Computed properties of LaPtSn2Si (I4mm)

This crystal was built from BaPtSn3 (I4mm) by replacing 33.3% of the Sn by Si in an ordered pattern, then replacing Ba by La.

Method
PBEsol: plane-wave DFT (our DFT code), gave the structure
HSE06: hybrid DFT (our DFT code), relaxed for itself
PET-OMat-S: machine-learned potential, relaxed for itself
r2SCAN: meta-GGA DFT (our DFT code), relaxed for itself

Computing times, on virtual CPUs of a shared AMD EPYC server
Method | k-points | One run
PBEsol (our DFT code) | 9×9×9 | 41 s on 1 CPU
r2SCAN (our DFT code) | 9×9×9 | 42 s on 1 CPU
MS1 (VASP) | 9×9×9 | not given
HSE06 (our DFT code) | 7×7×7 | 52 s on 4 CPUs
HISS (our DFT code) | 7×7×7 | 54 s on 4 CPUs
PET-OMat-S | n/a | under 1 s on 1 CPU
One run is the wall time to compute the 5-atom cell from scratch, at fixed geometry with those k-points, plus any analysis of its bands, orbitals and charges, which differs between methods.

PBEsol: This metal's shear constants change too much with the k-mesh or smearing to give. HSE06 tends to make a metal's bands too wide and its moments too large, so a GGA is often nearer to measurement. The density of states is a broadened average over interpolated bands, and can be 20% or more from the value at the Fermi level itself.

Structure
The crystal is tetragonal (I4mm). Its primitive cell in POSCAR format:
LaPtSn2Si
1.0
0 -4.6535 0
-4.6535 0 0
2.3268 -2.3268 -5.1783
Si Sn La Pt
1 2 1 1
Direct
0.5867 0.4133 0.8266
0.7382 0.7618 0.5236
0.2382 0.2618 0.5236
0.0016 0.9984 0.9968
0.3641 0.6359 0.2718

Stability
At 0 K, PBEsol finds no imaginary vibration at the zone centre.

Properties
Formation energy (eV/atom): PBEsol gives −0.739, HSE06 gives −0.780, PET-OMat-S gives −0.693, r2SCAN gives −0.733
Volume per atom (Å³): PBEsol gives 22.43, HSE06 gives 22.77, PET-OMat-S gives 23.27, r2SCAN gives 22.97
Bulk modulus (GPa): PBEsol gives 95, HSE06 gives 95, PET-OMat-S gives 85, r2SCAN gives 93
Density of states at E_F (states/eV per atom): PBEsol gives 0.30, HSE06 gives 0.21, r2SCAN gives 0.26
Highest phonon at Γ (cm⁻¹): PBEsol gives 380, HSE06 gives 380, PET-OMat-S gives 371, r2SCAN gives 371

It has no band gap in PBEsol. It has none in HSE06 or HISS either.